Computed properties of PtZn7 (Fm-3m)

The starting structure is a calculated one from the Alexandria database (agm003261986).

How was it computed?
Structure relaxed by r2SCAN in the program VASP. Relaxed separately: PBEsol (VASP) and the machine-learned potential SevenNet-0.

Computing times, on virtual CPUs of a shared Intel Xeon server
Method | k-points | One run
r2SCAN (VASP) | 8×8×8 | not given
r2SCAN (GPAW) | 8×8×8 | 2.6 min on 6 CPUs
PBEsol (VASP) | 8×8×8 | not given
SCAN (VASP) | 8×8×8 | not given
HSE06 (VASP) | 6×6×6 | not given
SevenNet-0 | n/a | under 1 s on 1 CPU
One run is the wall time to compute the 8-atom cell from scratch, at fixed geometry with those k-points, plus any analysis of its bands, orbitals and charges, which differs between methods. HSE06 (VASP) takes its exact exchange from every second k-point along each axis.

The density of states is a broadened average over interpolated bands, and can be 20% or more from the value at the Fermi level itself. The k-mesh alone can make changes of about 3% in the density of states, so its trend here is hardly resolved.

Where are the atoms?
{"space_group": "Fm-3m (No. 225)", "abc_angstrom": [7.655, 7.655, 7.655], "angles": [90, 90, 90], "sites": [["Zn", "4b", 0, 0, 0.5], ["Zn", "24d", 0, 0.25, 0.25], ["Pt", "4a", 0, 0, 0]]}

What does the calculation predict?
Formation energy (eV/atom): r2SCAN gives −0.176, PBEsol gives −0.162, SevenNet-0 gives −0.181
Volume per atom (Å³): r2SCAN gives 14.02, PBEsol gives 13.84, SevenNet-0 gives 14.41
Bulk modulus (GPa): PBEsol gives 125
Density of states at E_F (states/eV per atom): r2SCAN gives 0.22, PBEsol gives 0.23
Highest phonon at Γ (cm⁻¹): PBEsol gives 216, SevenNet-0 gives 183

It has no band gap in r2SCAN. It has none in HSE06 either.

What is known of its stability?
At 0 K, PBEsol finds no imaginary vibration at the zone centre, though SevenNet-0 finds almost no stiffness against one strain.